Relaxed structures: Cd3ZnS3Se

Biaxial strain was applied to Cd3ZnS3Se in the (10-10) plane. Positive strain is tensile. Indices refer to the conventional cell of the ordered crystal (R3m). On the cubic axes of the simpler crystal in which S and Se aren't told apart, (10-10) is of the type {211}. The atoms and the rest of the lattice relaxed, so that the only stress is the imposed one.

Cd3ZnS3Se (R3m), +0.8% biaxial strain in the (10-10) plane, relaxed in PBEsol:
{"group": "Cm", "cell": {"a": 8.227, "b": 8.208, "c": 5.732, "beta": 91.07}, "sites": [["Cd", "2a", 0.0072, 0.5, 0.0039], ["Cd", "4b", 0.2528, 0.255, 0.4936], ["S", "2a", 0.2613, 0.5, 0.7626], ["S", "4b", 0.4992, 0.2626, 0.2372], ["Se", "2a", 0.235, 0, 0.7638], ["Zn", "2a", 0.4926, 0.5, 0.0081]]}

Cd3ZnS3Se (R3m), +1.6% biaxial strain in the (10-10) plane, relaxed in PBEsol:
{"group": "Cm", "cell": {"a": 8.279, "b": 8.273, "c": 5.694, "beta": 91.8}, "sites": [["Cd", "2a", 0.0079, 0.5, 0.0038], ["Cd", "4b", 0.2541, 0.2547, 0.4938], ["S", "2a", 0.2601, 0.5, 0.7621], ["S", "4b", 0.4986, 0.2625, 0.237], ["Se", "2a", 0.2339, 0, 0.7639], ["Zn", "2a", 0.4928, 0.5, 0.0086]]}

Cd3ZnS3Se (R3m), +2.4% biaxial strain in the (10-10) plane, relaxed in PBEsol:
{"group": "Cm", "cell": {"a": 8.333, "b": 8.338, "c": 5.657, "beta": 92.52}, "sites": [["Cd", "2a", 0.0085, 0.5, 0.0037], ["Cd", "4b", 0.2553, 0.2544, 0.494], ["S", "2a", 0.259, 0.5, 0.7616], ["S", "4b", 0.498, 0.2623, 0.2368], ["Se", "2a", 0.2329, 0, 0.7639], ["Zn", "2a", 0.493, 0.5, 0.0092]]}

Cd3ZnS3Se (R3m), +2.4% biaxial strain in the (10-10) plane, other dimensions held, relaxed in PBEsol:
{"group": "Cm", "cell": {"a": 8.308, "b": 8.338, "c": 5.817, "beta": 91.61}, "sites": [["Cd", "2a", 0.0074, 0.5, 0.0043], ["Cd", "4b", 0.2535, 0.2548, 0.4944], ["S", "2a", 0.2605, 0.5, 0.762], ["S", "4b", 0.4987, 0.2625, 0.2369], ["Se", "2a", 0.2347, 0, 0.7627], ["Zn", "2a", 0.4929, 0.5, 0.0084]]}
